Relaxed structures: InBi

One point defect at a time was put into InBi: In vacancy; Bi-on-In antisite; In interstitial. The perfect cell has 32 atoms. Its lattice was held, and the atoms relaxed.

InBi (Cmce), relaxed in PBEsol:
{"group": "Cmce", "cell": {"a": 11.546, "b": 6.296, "c": 6.276}, "sites": [["Bi", "8d", 0.2134, 0, 0.5], ["In", "8f", 0, 0.1747, 0.8195]]}

A neutral In vacancy in InBi (Cmce), 32-atom cell, relaxed in PBEsol:
31
Lattice="0 6.2962 6.2758 0 -6.2962 6.2758 11.5462 0 0" pbc="T T T"
In 0 1.069 1.136
In 5.773 1.149 2.105
Bi 3.446 -3.053 3.049
Bi 8.1 -3.053 3.049
Bi 2.463 0.059 3.154
Bi 9.083 0.059 3.154
In 5.773 -1.021 4.275
In 0 2.053 4.295
In 0 -1.136 5.145
In 5.773 -4.222 5.23
In 0 5.161 5.175
In 5.773 2.157 5.307
Bi 2.444 -3.313 6.135
Bi 9.102 -3.313 6.135
Bi 2.542 3.058 6.229
Bi 9.004 3.058 6.229
Bi 3.285 -0.136 6.295
Bi 8.261 -0.136 6.295
Bi 3.419 6.183 6.307
Bi 8.128 6.183 6.307
In 0 1.102 7.4
In 5.773 -1.977 7.467
In 0 -2.023 8.302
In 5.773 1.195 8.333
In 0 4.231 8.269
Bi 3.254 -3.075 9.293
Bi 8.292 -3.075 9.293
Bi 2.476 0.12 9.488
Bi 9.07 0.12 9.488
In 0 2.033 10.49
In 5.773 -1.11 10.607

A neutral Bi-on-In antisite in InBi (Cmce), 32-atom cell, relaxed in PBEsol:
32
Lattice="0 6.2962 6.2758 0 -6.2962 6.2758 11.5462 0 0" pbc="T T T"
Bi 3.347 -0.048 0.126
Bi 8.199 -0.048 0.126
In 0 1.128 1.161
In 0 -1.979 1.977
In 5.773 1.095 1.997
Bi 3.351 -3.011 3.102
Bi 8.195 -3.011 3.102
Bi 2.459 0.099 3.252
Bi 9.087 0.099 3.252
In 0 -4.214 4.233
In 0 2.081 4.233
In 5.773 -1.132 4.28
In 5.773 1.929 5.041
In 5.773 -4.338 5.086
In 0 -1.096 5.137
Bi 2.396 -3.249 6.212
Bi 9.151 -3.249 6.212
Bi 2.421 3.033 6.199
Bi 9.126 3.033 6.199
Bi 3.328 -0.068 6.402
Bi 8.218 -0.068 6.402
In 5.773 -2.143 7.317
Bi 5.773 4.132 7.3
In 0 1.124 7.417
In 0 -1.975 8.271
In 5.773 1.035 8.26
Bi 3.326 -3.01 9.362
Bi 8.22 -3.01 9.362
Bi 2.457 0.109 9.535
Bi 9.089 0.109 9.535
In 5.773 -1.139 10.48
In 0 -1.105 11.426

A neutral In interstitial in InBi (Cmce), 32-atom cell, relaxed in PBEsol:
33
Lattice="0 6.2962 6.2758 0 -6.2962 6.2758 11.5462 0 0" pbc="T T T"
In 5.847 1.053 1.985
In 0.074 -1.66 2.108
Bi 2.631 -0.089 3.094
Bi 9.062 -0.089 3.094
Bi 3.355 3.031 3.228
Bi 8.338 3.031 3.228
Bi 3.364 -3.223 3.254
Bi 8.33 -3.223 3.254
In 0.074 1.987 3.32
In 5.847 -1.23 4.264
In 0.074 -3.178 4.58
In 5.847 1.899 5.122
In 5.847 -4.375 5.151
In 0.074 -0.292 5.206
In 0.074 4.153 5.345
Bi 3.34 -0.102 6.202
Bi 8.353 -0.102 6.202
Bi 3.371 6.241 6.262
Bi 8.323 6.241 6.262
Bi 2.665 -3.216 6.384
Bi 9.028 -3.216 6.384
Bi 2.764 3.072 6.38
Bi 8.929 3.072 6.38
In 0.074 -5.349 6.824
In 5.847 -2.087 7.421
In 0.074 1.623 7.474
In 5.847 4.221 7.451
In 0.074 -1.866 7.842
In 5.847 1.109 8.238
Bi 2.913 -0.1 9.358
Bi 8.781 -0.1 9.358
In 0.074 0.32 10.165
In 5.847 -1.263 10.595
